Computed properties of MgCd2Sn3O6 (P3m1)

MgCd2Sn3O6 was modelled from MgCd2Zn3O6 (P3m1; itself made from ZnO by substitution) by replacing Zn by Sn.

How was it computed?
The geometry is from PBE (VASP, 520 eV cutoff) under symmetry constraints. Values from the machine-learned potential MACE-MPA-0 follow a separate relaxation.

Computing times, on virtual CPUs of a shared server
Method | k-points | One run
PBE (VASP) | 11×11×2 | 2.7 min on 4 CPUs
r2SCAN (VASP) | 11×11×2 | 17 min on 8 CPUs
HSE06 (VASP) | 6×6×1 | 11 min on 16 CPUs
MACE-MPA-0 | n/a | under 1 s on 1 CPU
One run is the wall time to compute the 12-atom cell from scratch, at fixed geometry with those k-points, plus any analysis of its bands, orbitals and charges, which differs between methods.

A machine-learned potential finds that this structure, once disturbed, distorts and gains at least 128 meV per atom.

Where are the atoms?
The crystal is trigonal (P3m1). Its primitive cell in POSCAR format:
MgCd2Sn3O6
1.0
3.5805 0 0
-1.7902 3.1008 0
0 0 19.1186
O Mg Sn Cd
6 1 3 2
Direct
0.6667 0.3333 0.2999
0.3333 0.6667 0.116
0.6667 0.3333 0.6453
0.3333 0.6667 0.4583
0.6667 0.3333 0.9577
0.3333 0.6667 0.7734
0.3333 0.6667 0.668
0.6667 0.3333 0.1697
0.6667 0.3333 0.5112
0.6667 0.3333 0.8274
0.3333 0.6667 0.9959
0.3333 0.6667 0.3378

Mg has 4 O at 2.01 to 2.11 Å; Cd has 4 O at 2.19 to 2.30 Å; Sn has 4 O at 2.30 to 2.56 Å.

What does the calculation predict?
Property | Method and value
Formation energy (eV/atom) | PBE gives −1.167
Volume per atom (Å³) | PBE gives 17.69, MACE-MPA-0 gives 17.03

It has no band gap in PBE.

What is known of its stability?
At 0 K, MACE-MPA-0 finds it unstable, with imaginary vibration at the zone centre (down to 36i cm⁻¹).